Relaxed structures: RhCo4

Films of RhCo4 with (110) faces were cut to different thicknesses. Each has the bulk's composition, and bare surfaces. Indices refer to the conventional cell of the ordered crystal (I4/mmm). On the cubic axes of the simpler crystal in which Co and Rh aren't told apart, (110) is of the type {100}. The in-plane lattice was held at the bulk's, and all atoms relaxed.

RhCo4 (I4/mmm), spin-polarized, relaxed in r2SCAN:
{"group": "I4/mmm", "cell": {"a": 2.575, "c": 17.501}, "sites": [["Co", "4e", 0, 0, 0.2025], ["Co", "4e", 0, 0, 0.3935], ["Rh", "2a", 0, 0, 0]]}

The (110) surface of RhCo4 (I4/mmm), 3.6 Å film, spin-polarized, relaxed in PBEsol:
10
Lattice="3.5927 0 0 -1.7963 8.6536 0 0 0 14.7981" pbc="T T F"
Rh 1.796 0 6.474
Co 0 1.82 6.622
Co 1.796 3.493 6.601
Co 0 5.16 6.601
Co 1.796 6.834 6.622
Co 1.796 1.82 8.176
Co 0 3.493 8.198
Co 1.796 5.16 8.198
Co 0 6.834 8.176
Rh 0 0 8.324

The (110) surface of RhCo4 (I4/mmm), 3.6 Å film, spin-polarized, relaxed in r2SCAN:
10
Lattice="3.6416 0 0 -1.8208 8.7502 0 0 0 14.7981" pbc="T T F"
Rh 1.821 0 6.442
Co 0 1.802 6.584
Co 1.821 3.522 6.576
Co 0 5.229 6.576
Co 1.821 6.948 6.584
Co 1.821 1.802 8.214
Co 0 3.522 8.222
Co 1.821 5.229 8.222
Co 0 6.948 8.214
Rh 0 0 8.356

The (110) surface of RhCo4 (I4/mmm), 5.4 Å film, spin-polarized, relaxed in PBEsol:
15
Lattice="3.5927 0 0 -1.7963 8.6536 0 0 0 16.5962" pbc="T T F"
Rh 1.796 0 6.417
Co 0 1.889 6.588
Co 1.796 3.482 6.592
Co 0 5.172 6.592
Co 1.796 6.765 6.588
Rh 0 0 8.298
Co 1.796 1.81 8.298
Co 0 3.504 8.298
Co 1.796 5.15 8.298
Co 0 6.844 8.298
Co 0 1.889 10.008
Co 1.796 3.482 10.004
Co 0 5.172 10.004
Co 1.796 6.765 10.008
Rh 1.796 0 10.179

The (110) surface of RhCo4 (I4/mmm), 5.4 Å film, spin-polarized, relaxed in r2SCAN:
15
Lattice="3.6416 0 0 -1.8208 8.7502 0 0 0 16.5962" pbc="T T F"
Rh 1.821 0 6.369
Co 0 1.847 6.561
Co 1.821 3.53 6.595
Co 0 5.22 6.595
Co 1.821 6.904 6.561
Rh 0 0 8.298
Co 1.821 1.777 8.298
Co 0 3.527 8.298
Co 1.821 5.223 8.298
Co 0 6.973 8.298
Co 0 1.847 10.035
Co 1.821 3.53 10.001
Co 0 5.22 10.001
Co 1.821 6.904 10.035
Rh 1.821 0 10.228

The (110) surface of RhCo4 (I4/mmm), 7.2 Å film, spin-polarized, relaxed in PBEsol:
20
Lattice="3.5927 0 0 -1.7963 8.6536 0 0 0 18.3943" pbc="T T F"
Rh 1.796 0 6.394
Co 0 1.898 6.604
Co 1.796 3.506 6.637
Co 0 5.148 6.637
Co 1.796 6.755 6.604
Rh 0 0 8.234
Co 1.796 1.804 8.26
Co 0 3.482 8.332
Co 1.796 5.172 8.332
Co 0 6.849 8.26
Co 0 1.804 10.134
Co 1.796 3.482 10.062
Co 0 5.172 10.062
Co 1.796 6.849 10.134
Rh 1.796 0 10.16
Co 1.796 1.898 11.79
Co 0 3.506 11.757
Co 1.796 5.148 11.757
Co 0 6.755 11.79
Rh 0 0 12

The (110) surface of RhCo4 (I4/mmm), 7.2 Å film, spin-polarized, relaxed in r2SCAN:
20
Lattice="3.6416 0 0 -1.8208 8.7502 0 0 0 18.3943" pbc="T T F"
Rh 1.821 0 6.371
Co 0 1.876 6.551
Co 1.821 3.554 6.616
Co 0 5.196 6.616
Co 1.821 6.874 6.551
Rh 0 0 8.231
Co 1.821 1.809 8.26
Co 0 3.516 8.325
Co 1.821 5.234 8.325
Co 0 6.941 8.26
Co 0 1.809 10.134
Co 1.821 3.516 10.069
Co 0 5.234 10.069
Co 1.821 6.941 10.134
Rh 1.821 0 10.164
Co 1.821 1.876 11.843
Co 0 3.554 11.778
Co 1.821 5.196 11.778
Co 0 6.874 11.843
Rh 0 0 12.023
